Tetragonal V2AsO5 from first principles

The starting structure is that of Fe2PO5 (I41/amd), with Fe replaced by V, and P replaced by As.

VASP relaxed the atoms and the lattice in PBE+U, with PBE PAW potentials (O, V_pv, As), a 520 eV cutoff, Gaussian smearing of 0.05 eV, U = 3.25 eV on V d and 4×4×4 k-points along the computed cell's own vectors. r2SCAN was run once at that geometry, with no U, from the same starting spins. The spins are collinear and spin–orbit coupling is left out, so no moment has an orbital part. An atom's moment is the part within a sphere round it, so the atoms' moments needn't add up to the cell's. In a test, such moments on V to Ni lay typically 0.2 to 0.4 μB from measured ordered moments. In a test, a search of spin orders like the one below ended with antiparallel spins for three in four known antiferromagnets, and with parallel ones for seven in eight ferromagnets.

Computing times, on virtual CPUs of a shared Intel Xeon server
Method | k-points | Work | Runs | Total CPU time
PBE+U (VASP) | 4×4×4 | 1 cell of 16 atoms, relaxed | 5 | 43 min
r2SCAN (VASP) | 4×4×4 | 1 cell of 16 atoms, fixed geometry | 1 | 13 min
A total includes any relaxation, mostly from another method's geometry, and further runs for band edges, spin states, other properties or references, whose cells and meshes can differ.

A machine-learned potential finds that the relaxed structure, once disturbed, distorts and gains about 7 meV per atom or more. In a metal, r2SCAN tends to overstate moments. The PBE+U formation energy is against the pure elements, each relaxed by the same method but with no U on V. It includes the fitted corrections of Wang et al. (2021) that the Materials Project uses: −0.687 eV for each O and −1.700 eV for each V. In a test on known compounds, such values lay typically 0.05 eV per atom from measured enthalpies, and over 0.18 in one case of ten. It doesn't show whether the crystal is stable against other compounds.

The crystal is tetragonal (I41/amd). Its 16-atom cell in JSON:
{"lattice_angstrom": [[-5.6861, 0.0, 0.0], [0.0, 5.6861, 0.0], [2.8431, -2.8431, -6.349]], "species": ["O", "O", "O", "O", "O", "O", "O", "O", "O", "O", "V", "V", "V", "V", "As", "As"], "fractional": [[0.25, 0.75, 0.5], [0.5, 0.5, 0.0], [0.0721, 0.8182, 0.1441], [0.1818, 0.9279, 0.8559], [0.6741, 0.9279, 0.8559], [0.6779, 0.4318, 0.3559], [0.0721, 0.3259, 0.1441], [0.0759, 0.3221, 0.6441], [0.5682, 0.3221, 0.6441], [0.6779, 0.9241, 0.3559], [0.375, 0.625, 0.75], [0.375, 0.625, 0.25], [0.875, 0.625, 0.25], [0.375, 0.125, 0.75], [0.0, 0.0, 0.0], [0.75, 0.25, 0.5]]}

Spin moments in μB, in the same order of atoms:
PBE+U: −0.07 −0.07 0.00 0.00 0.00 0.00 0.00 0.00 0.00 0.00 2.32 2.32 2.32 2.32 0.04 0.04
r2SCAN: −0.05 −0.05 0.00 0.00 0.00 0.00 0.00 0.00 0.00 0.00 2.28 2.28 2.28 2.28 0.05 0.05

Net spin moment of the 16-atom cell: PBE+U gives 10.00 μB, r2SCAN gives 10.00 μB
Formation energy: PBE+U gives −2.103 eV/atom
Volume: PBE+U gives 12.83 Å³ per atom

In PBE+U the state given has parallel spins, and no gap or one of under 0.1 eV. Its spins started with sizes of 3 μB on V. The crystal was first relaxed from a start with parallel spins, and two other patterns of signs were then tried at that geometry. The first state is the one given. The nearest other had antiparallel spins that cancel, and lay 10 meV per atom of V above it. An order that wasn't tried may lie lower. The relaxation kept the symmetry of the atoms and their starting spins. Any distortions of under 0.02 Å were then averaged out.